Relaxed structures: Ba2TiOF6

A uniaxial stress strained Ba2TiOF6 along [010]. Positive strain is tensile. The atoms and the rest of the lattice relaxed, so that the only stress is the imposed one.

Ba2TiOF6 (Cc), -3% uniaxial strain along [010], relaxed in PBEsol (Quantum ESPRESSO):
{"group": "Cc", "cell": {"a": 11.491, "b": 8.99, "c": 7.239, "beta": 126.27}, "sites": [["Ba", "4a", 0.0001, 0.1699, 0.5033], ["Ba", "4a", 0.1988, 0.3803, 0.1501], ["F", "4a", 0.0143, 0.4096, 0.2637], ["F", "4a", 0.1465, 0.0935, 0.9814], ["F", "4a", 0.1986, 0.3531, 0.7838], ["F", "4a", 0.2257, 0.1732, 0.4483], ["F", "4a", 0.3847, 0.4591, 0.609], ["F", "4a", 0.4202, 0.1872, 0.2631], ["O", "4a", 0.3343, 0.0633, 0.8656], ["Ti", "4a", 0.3277, 0.0047, 0.0885]]}

Ba2TiOF6 (Cc), -1.5% uniaxial strain along [010], relaxed in PBEsol (Quantum ESPRESSO):
{"group": "Cc", "cell": {"a": 11.432, "b": 9.129, "c": 7.215, "beta": 126.49}, "sites": [["Ba", "4a", 0.2008, 0.3801, 0.1532], ["Ba", "4a", 0.4998, 0.3279, 0.0026], ["F", "4a", 0.0149, 0.4115, 0.2644], ["F", "4a", 0.1454, 0.0946, 0.9804], ["F", "4a", 0.1999, 0.3539, 0.7842], ["F", "4a", 0.2249, 0.1707, 0.4463], ["F", "4a", 0.3853, 0.4593, 0.6093], ["F", "4a", 0.4209, 0.1849, 0.2647], ["O", "4a", 0.3325, 0.0638, 0.8637], ["Ti", "4a", 0.3267, 0.0054, 0.0881]]}

Ba2TiOF6 (Cc), +1.5% uniaxial strain along [010], relaxed in PBEsol (Quantum ESPRESSO):
{"group": "Cc", "cell": {"a": 11.327, "b": 9.407, "c": 7.174, "beta": 126.93}, "sites": [["Ba", "4a", 0.2048, 0.3799, 0.1592], ["Ba", "4a", 0.4994, 0.3236, 0.0015], ["F", "4a", 0.016, 0.4152, 0.2657], ["F", "4a", 0.1432, 0.0968, 0.9778], ["F", "4a", 0.2024, 0.355, 0.7855], ["F", "4a", 0.2234, 0.166, 0.4426], ["F", "4a", 0.386, 0.4595, 0.6108], ["F", "4a", 0.4222, 0.1806, 0.2674], ["O", "4a", 0.3289, 0.0642, 0.8596], ["Ti", "4a", 0.3246, 0.0068, 0.0868]]}

Ba2TiOF6 (Cc), +3% uniaxial strain along [010], relaxed in PBEsol (Quantum ESPRESSO):
{"group": "Cc", "cell": {"a": 11.28, "b": 9.546, "c": 7.158, "beta": 127.16}, "sites": [["Ba", "4a", 0.2068, 0.38, 0.1621], ["Ba", "4a", 0.4994, 0.3215, 0.0012], ["F", "4a", 0.0166, 0.4171, 0.2664], ["F", "4a", 0.1421, 0.0977, 0.9761], ["F", "4a", 0.2037, 0.3553, 0.7866], ["F", "4a", 0.2228, 0.1639, 0.4409], ["F", "4a", 0.3861, 0.4594, 0.612], ["F", "4a", 0.4228, 0.1787, 0.2683], ["O", "4a", 0.3271, 0.0642, 0.8574], ["Ti", "4a", 0.3236, 0.0074, 0.086]]}

Ba2TiOF6 (Cc), +3% uniaxial strain along [010], other dimensions held, relaxed in PBEsol (Quantum ESPRESSO):
{"group": "Cc", "cell": {"a": 11.378, "b": 9.546, "c": 7.194, "beta": 126.7}, "sites": [["Ba", "4a", 0.2053, 0.3802, 0.1608], ["Ba", "4a", 0.4987, 0.3214, 0.0013], ["F", "4a", 0.0147, 0.4157, 0.2631], ["F", "4a", 0.1451, 0.0977, 0.9777], ["F", "4a", 0.2025, 0.3552, 0.786], ["F", "4a", 0.2234, 0.1636, 0.4436], ["F", "4a", 0.3849, 0.4613, 0.6132], ["F", "4a", 0.4226, 0.1788, 0.2659], ["O", "4a", 0.3293, 0.0627, 0.8594], ["Ti", "4a", 0.3245, 0.0072, 0.0859]]}
